Tetragonal Hf3MoC4 from first principles

This crystal was derived from Ti3MoC4 (I4/mmm) by replacing Ti by Hf.

Method
Structure relaxed by r2SCAN in our DFT code. Relaxed separately: the hybrid HSE06 (our DFT code) and PBEsol (our DFT code).

Computing times, on virtual CPUs of a shared AMD EPYC server
Method | k-points | One run
r2SCAN (our DFT code) | 11×11×11 | 92 s on 1 CPU
r2SCAN (VASP) | 11×11×11 | not given
PBEsol (our DFT code) | 11×11×11 | 49 s on 1 CPU
TASK (VASP) | 11×11×11 | not given
r2SCAN+SOC (our DFT code) | 11×11×11 | 1.8 min on 2 CPUs
HSE06 (our DFT code) | 9×9×9 | 88 s on 8 CPUs
HISS (our DFT code) | 9×9×9 | 2.2 min on 8 CPUs
RPA@r2SCAN (VASP) | n/a | not given
One run is the wall time to compute the 8-atom cell from scratch, at fixed geometry with those k-points, plus any analysis of its bands, orbitals and charges, which differs between methods. The RPA's time for a cell covers about twenty starts of its program, on the primitive cell and several k-meshes, which count as one run.

The formation energy's elemental references include diamond-cubic C. HSE06 tends to make a metal's bands too wide and its moments too large, so a GGA is often nearer to measurement. The density of states is a broadened average over interpolated bands, and can be 20% or more from the value at the Fermi level itself.

Structure
data_Hf3MoC4
_symmetry_space_group_name_H-M 'I4/mmm'
_symmetry_Int_Tables_number 139
_cell_length_a 4.554
_cell_length_b 4.554
_cell_length_c 9.148
_cell_angle_alpha 90
_cell_angle_beta 90
_cell_angle_gamma 90
loop_
_atom_site_label
_atom_site_fract_x
_atom_site_fract_y
_atom_site_fract_z
C1 0 0.5 0
C2 0 0 0.2493
Hf1 0 0 0
Hf2 0 0.5 0.25
Mo1 0 0 0.5

Properties
Property | r2SCAN | HSE06 | PBEsol
Formation energy (eV/atom) | −0.827 | −0.733 | −0.736
Volume per atom (Å³) | 11.86 | 11.77 | 11.61
Bulk modulus (GPa) | n/a | n/a | 274
Density of states at E_F (states/eV per atom) | 0.33 | 0.28 | 0.35
Shear modulus (GPa) | n/a | n/a | 199
Debye temperature from elasticity (K) | n/a | n/a | 588

It has no band gap in r2SCAN, and the states at the Fermi level are mainly Mo d, C p and Hf d. It has none in HSE06 or HISS either.

Stability
At 0 K, PBEsol finds no imaginary vibration at the zone centre, though the machine-learned potential PET-OMAD-S finds it unstable, with imaginary vibration in a supercell of 64 atoms (down to 44i cm⁻¹). The RPA's numerical error is about 5 meV per atom in a crystal with a clear gap and 15 in one without, or at times three times that, so it doesn't resolve smaller differences. In RPA@r2SCAN (VASP), at the r2SCAN geometry, this crystal's formation energy from the elements is −0.760 eV/atom.